Cd3Mg3S2Se4 (P3m1)

Cd3Mg3S2Se4 was modelled from Cd3Hg3S2Se4 (P3m1; itself made from CdSe by substitution) by replacing Hg by Mg.

Our DFT code relaxed the cell in r2SCAN, with our DFT code's soft PAW datasets, plane waves to 500 eV, Gaussian smearing of 0.02 eV. That geometry also served for the hybrid HSE06 (our DFT code).

Computing times, on virtual CPUs of a shared AMD EPYC server
Method | k-points | One run
r2SCAN (our DFT code) | 7×7×1 | 65 s on 1 CPU
r2SCAN+rVV10 (VASP) | 7×7×1 | not given
HSE06 (our DFT code) | 4×4×1 | 50 s on 2 CPUs
HISS (our DFT code) | 4×4×1 | 58 s on 2 CPUs
One run is the wall time to compute the 12-atom cell from scratch, at fixed geometry with those k-points, plus any analysis of its bands, orbitals and charges, which differs between methods.

The formation energy's elemental references include the S8 molecule. For the thermal conductivity, force constants were fitted to randomly displaced supercells, with k-meshes of their own, for the phonons' Boltzmann equation with three-phonon, four-phonon and isotope scattering. The crystal is perfect, ordered and at its 0 K volume, and conduction and scattering by electrons are left out. With r2SCAN or PBEsol, half of about 90 measured crystals came within a fifth and nine in ten within a factor of 2, not counting the softest and most anharmonic, for which no value is given. A random alloy can conduct several times less than an ordered one, and tens of times less if its masses differ widely. A learned potential lacks long-range dipole forces, and is typically 10 to 25% from DFT.

Property | Method and value
Band gap (eV) | r2SCAN gives 1.85, HSE06 gives 2.29
Formation energy (eV/atom) | r2SCAN gives −1.145
Volume per atom (Å³) | r2SCAN gives 26.38
Mean lattice thermal conductivity at 300 K (W/(m K)) | r2SCAN gives 7.44

In r2SCAN the gap is direct; the valence edge is mainly Se p. PBEsol in our DFT code disagrees on the band gap, giving 1.27 eV.

At 0 K, r2SCAN finds no imaginary vibration at the zone centre, though PBEsol in our DFT code finds a vibration that is very soft or unstable.

The crystal is trigonal (P3m1). Its primitive cell in extended XYZ format, in Å:
12
Lattice="4.2156 0 0 -2.1078 3.6508 0 0 0 20.567" pbc="T T T"
S 0 2.434 2.673
S 0 2.434 9.432
Se 2.108 1.217 5.904
Se 2.108 1.217 12.893
Se 2.108 1.217 19.704
Se 0 2.434 16.294
Cd 0 2.434 6.885
Cd 2.108 1.217 10.229
Cd 0 2.434 0.127
Mg 2.108 1.217 3.321
Mg 0 2.434 13.713
Mg 2.108 1.217 17.122